Relaxed structures: HfRh4In2Si

Biaxial strain was applied to HfRh4In2Si in the (001) plane. Positive strain is tensile. Indices refer to the conventional cell of the ordered crystal (P4/mmm). The atoms and the rest of the lattice relaxed, so that the only stress is the imposed one.

HfRh4In2Si (P4/mmm), relaxed in r2SCAN+SOC:
{"group": "P4/mmm", "cell": {"a": 4.278, "c": 6.834}, "sites": [["Hf", "1a", 0, 0, 0], ["In", "1b", 0, 0, 0.5], ["In", "1c", 0.5, 0.5, 0], ["Rh", "4i", 0, 0.5, 0.2699], ["Si", "1d", 0.5, 0.5, 0.5]]}

HfRh4In2Si (P4/mmm), relaxed in HSEsol:
{"group": "P4/mmm", "cell": {"a": 4.211, "c": 6.839}, "sites": [["Hf", "1a", 0, 0, 0], ["In", "1b", 0, 0, 0.5], ["In", "1c", 0.5, 0.5, 0], ["Rh", "4i", 0, 0.5, 0.2701], ["Si", "1d", 0.5, 0.5, 0.5]]}

HfRh4In2Si (P4/mmm), -2% biaxial strain in the (001) plane, relaxed in r2SCAN:
{"group": "P4/mmm", "cell": {"a": 4.192, "c": 7.014}, "sites": [["Hf", "1a", 0, 0, 0], ["In", "1b", 0, 0, 0.5], ["In", "1c", 0.5, 0.5, 0], ["Rh", "4i", 0, 0.5, 0.2697], ["Si", "1d", 0.5, 0.5, 0.5]]}

HfRh4In2Si (P4/mmm), -2% biaxial strain in the (001) plane, relaxed in PBEsol:
{"group": "P4/mmm", "cell": {"a": 4.172, "c": 6.99}, "sites": [["Hf", "1a", 0, 0, 0], ["In", "1b", 0, 0, 0.5], ["In", "1c", 0.5, 0.5, 0], ["Rh", "4i", 0, 0.5, 0.269], ["Si", "1d", 0.5, 0.5, 0.5]]}

HfRh4In2Si (P4/mmm), -2% biaxial strain in the (001) plane, relaxed in r2SCAN+SOC:
{"group": "P4/mmm", "cell": {"a": 4.192, "c": 7.01}, "sites": [["Hf", "1a", 0, 0, 0], ["In", "1b", 0, 0, 0.5], ["In", "1c", 0.5, 0.5, 0], ["Rh", "4i", 0, 0.5, 0.2697], ["Si", "1d", 0.5, 0.5, 0.5]]}

HfRh4In2Si (P4/mmm), -2% biaxial strain in the (001) plane, relaxed in HSE06:
{"group": "P4/mmm", "cell": {"a": 4.163, "c": 7.028}, "sites": [["Hf", "1a", 0, 0, 0], ["In", "1b", 0, 0, 0.5], ["In", "1c", 0.5, 0.5, 0], ["Rh", "4i", 0, 0.5, 0.2696], ["Si", "1d", 0.5, 0.5, 0.5]]}

HfRh4In2Si (P4/mmm), -2% biaxial strain in the (001) plane, relaxed in HSEsol:
{"group": "P4/mmm", "cell": {"a": 4.127, "c": 6.983}, "sites": [["Hf", "1a", 0, 0, 0], ["In", "1b", 0, 0, 0.5], ["In", "1c", 0.5, 0.5, 0], ["Rh", "4i", 0, 0.5, 0.2693], ["Si", "1d", 0.5, 0.5, 0.5]]}

HfRh4In2Si (P4/mmm), -1% biaxial strain in the (001) plane, relaxed in r2SCAN:
{"group": "P4/mmm", "cell": {"a": 4.235, "c": 6.926}, "sites": [["Hf", "1a", 0, 0, 0], ["In", "1b", 0, 0, 0.5], ["In", "1c", 0.5, 0.5, 0], ["Rh", "4i", 0, 0.5, 0.27], ["Si", "1d", 0.5, 0.5, 0.5]]}

HfRh4In2Si (P4/mmm), -1% biaxial strain in the (001) plane, relaxed in PBEsol:
{"group": "P4/mmm", "cell": {"a": 4.215, "c": 6.899}, "sites": [["Hf", "1a", 0, 0, 0], ["In", "1b", 0, 0, 0.5], ["In", "1c", 0.5, 0.5, 0], ["Rh", "4i", 0, 0.5, 0.2695], ["Si", "1d", 0.5, 0.5, 0.5]]}

HfRh4In2Si (P4/mmm), -1% biaxial strain in the (001) plane, relaxed in r2SCAN+SOC:
{"group": "P4/mmm", "cell": {"a": 4.235, "c": 6.923}, "sites": [["Hf", "1a", 0, 0, 0], ["In", "1b", 0, 0, 0.5], ["In", "1c", 0.5, 0.5, 0], ["Rh", "4i", 0, 0.5, 0.2699], ["Si", "1d", 0.5, 0.5, 0.5]]}

HfRh4In2Si (P4/mmm), -1% biaxial strain in the (001) plane, relaxed in HSE06:
{"group": "P4/mmm", "cell": {"a": 4.205, "c": 6.956}, "sites": [["Hf", "1a", 0, 0, 0], ["In", "1b", 0, 0, 0.5], ["In", "1c", 0.5, 0.5, 0], ["Rh", "4i", 0, 0.5, 0.2699], ["Si", "1d", 0.5, 0.5, 0.5]]}

HfRh4In2Si (P4/mmm), -1% biaxial strain in the (001) plane, relaxed in HSEsol:
{"group": "P4/mmm", "cell": {"a": 4.169, "c": 6.908}, "sites": [["Hf", "1a", 0, 0, 0], ["In", "1b", 0, 0, 0.5], ["In", "1c", 0.5, 0.5, 0], ["Rh", "4i", 0, 0.5, 0.2698], ["Si", "1d", 0.5, 0.5, 0.5]]}

HfRh4In2Si (P4/mmm), +1% biaxial strain in the (001) plane, relaxed in r2SCAN:
{"group": "P4/mmm", "cell": {"a": 4.32, "c": 6.748}, "sites": [["Hf", "1a", 0, 0, 0], ["In", "1b", 0, 0, 0.5], ["In", "1c", 0.5, 0.5, 0], ["Rh", "4i", 0, 0.5, 0.2698], ["Si", "1d", 0.5, 0.5, 0.5]]}

HfRh4In2Si (P4/mmm), +1% biaxial strain in the (001) plane, relaxed in PBEsol:
{"group": "P4/mmm", "cell": {"a": 4.3, "c": 6.721}, "sites": [["Hf", "1a", 0, 0, 0], ["In", "1b", 0, 0, 0.5], ["In", "1c", 0.5, 0.5, 0], ["Rh", "4i", 0, 0.5, 0.2696], ["Si", "1d", 0.5, 0.5, 0.5]]}

HfRh4In2Si (P4/mmm), +1% biaxial strain in the (001) plane, relaxed in r2SCAN+SOC:
{"group": "P4/mmm", "cell": {"a": 4.321, "c": 6.743}, "sites": [["Hf", "1a", 0, 0, 0], ["In", "1b", 0, 0, 0.5], ["In", "1c", 0.5, 0.5, 0], ["Rh", "4i", 0, 0.5, 0.2697], ["Si", "1d", 0.5, 0.5, 0.5]]}

HfRh4In2Si (P4/mmm), +1% biaxial strain in the (001) plane, relaxed in HSE06:
{"group": "P4/mmm", "cell": {"a": 4.29, "c": 6.816}, "sites": [["Hf", "1a", 0, 0, 0], ["In", "1b", 0, 0, 0.5], ["In", "1c", 0.5, 0.5, 0], ["Rh", "4i", 0, 0.5, 0.2701], ["Si", "1d", 0.5, 0.5, 0.5]]}

HfRh4In2Si (P4/mmm), +1% biaxial strain in the (001) plane, relaxed in HSEsol:
{"group": "P4/mmm", "cell": {"a": 4.253, "c": 6.769}, "sites": [["Hf", "1a", 0, 0, 0], ["In", "1b", 0, 0, 0.5], ["In", "1c", 0.5, 0.5, 0], ["Rh", "4i", 0, 0.5, 0.2701], ["Si", "1d", 0.5, 0.5, 0.5]]}

HfRh4In2Si (P4/mmm), +2% biaxial strain in the (001) plane, relaxed in r2SCAN:
{"group": "P4/mmm", "cell": {"a": 4.363, "c": 6.655}, "sites": [["Hf", "1a", 0, 0, 0], ["In", "1b", 0, 0, 0.5], ["In", "1c", 0.5, 0.5, 0], ["Rh", "4i", 0, 0.5, 0.2693], ["Si", "1d", 0.5, 0.5, 0.5]]}

HfRh4In2Si (P4/mmm), +2% biaxial strain in the (001) plane, relaxed in PBEsol:
{"group": "P4/mmm", "cell": {"a": 4.342, "c": 6.625}, "sites": [["Hf", "1a", 0, 0, 0], ["In", "1b", 0, 0, 0.5], ["In", "1c", 0.5, 0.5, 0], ["Rh", "4i", 0, 0.5, 0.2693], ["Si", "1d", 0.5, 0.5, 0.5]]}

HfRh4In2Si (P4/mmm), +2% biaxial strain in the (001) plane, relaxed in r2SCAN+SOC:
{"group": "P4/mmm", "cell": {"a": 4.363, "c": 6.648}, "sites": [["Hf", "1a", 0, 0, 0], ["In", "1b", 0, 0, 0.5], ["In", "1c", 0.5, 0.5, 0], ["Rh", "4i", 0, 0.5, 0.2693], ["Si", "1d", 0.5, 0.5, 0.5]]}

HfRh4In2Si (P4/mmm), +2% biaxial strain in the (001) plane, relaxed in HSE06:
{"group": "P4/mmm", "cell": {"a": 4.333, "c": 6.74}, "sites": [["Hf", "1a", 0, 0, 0], ["In", "1b", 0, 0, 0.5], ["In", "1c", 0.5, 0.5, 0], ["Rh", "4i", 0, 0.5, 0.2701], ["Si", "1d", 0.5, 0.5, 0.5]]}

HfRh4In2Si (P4/mmm), +2% biaxial strain in the (001) plane, relaxed in HSEsol:
{"group": "P4/mmm", "cell": {"a": 4.295, "c": 6.693}, "sites": [["Hf", "1a", 0, 0, 0], ["In", "1b", 0, 0, 0.5], ["In", "1c", 0.5, 0.5, 0], ["Rh", "4i", 0, 0.5, 0.2702], ["Si", "1d", 0.5, 0.5, 0.5]]}

HfRh4In2Si (P4/mmm), +2% biaxial strain in the (001) plane, other dimensions held, relaxed in r2SCAN:
{"group": "P4/mmm", "cell": {"a": 4.363, "c": 6.838}, "sites": [["Hf", "1a", 0, 0, 0], ["In", "1b", 0, 0, 0.5], ["In", "1c", 0.5, 0.5, 0], ["Rh", "4i", 0, 0.5, 0.2701], ["Si", "1d", 0.5, 0.5, 0.5]]}

HfRh4In2Si (P4/mmm), +2% biaxial strain in the (001) plane, other dimensions held, relaxed in PBEsol:
{"group": "P4/mmm", "cell": {"a": 4.342, "c": 6.811}, "sites": [["Hf", "1a", 0, 0, 0], ["In", "1b", 0, 0, 0.5], ["In", "1c", 0.5, 0.5, 0], ["Rh", "4i", 0, 0.5, 0.2699], ["Si", "1d", 0.5, 0.5, 0.5]]}

HfRh4In2Si (P4/mmm), +2% biaxial strain in the (001) plane, other dimensions held, relaxed in r2SCAN+SOC:
{"group": "P4/mmm", "cell": {"a": 4.363, "c": 6.834}, "sites": [["Hf", "1a", 0, 0, 0], ["In", "1b", 0, 0, 0.5], ["In", "1c", 0.5, 0.5, 0], ["Rh", "4i", 0, 0.5, 0.27], ["Si", "1d", 0.5, 0.5, 0.5]]}

HfRh4In2Si (P4/mmm), +2% biaxial strain in the (001) plane, other dimensions held, relaxed in HSE06:
{"group": "P4/mmm", "cell": {"a": 4.333, "c": 6.886}, "sites": [["Hf", "1a", 0, 0, 0], ["In", "1b", 0, 0, 0.5], ["In", "1c", 0.5, 0.5, 0], ["Rh", "4i", 0, 0.5, 0.2703], ["Si", "1d", 0.5, 0.5, 0.5]]}

HfRh4In2Si (P4/mmm), +2% biaxial strain in the (001) plane, other dimensions held, relaxed in HSEsol:
{"group": "P4/mmm", "cell": {"a": 4.295, "c": 6.838}, "sites": [["Hf", "1a", 0, 0, 0], ["In", "1b", 0, 0, 0.5], ["In", "1c", 0.5, 0.5, 0], ["Rh", "4i", 0, 0.5, 0.2704], ["Si", "1d", 0.5, 0.5, 0.5]]}
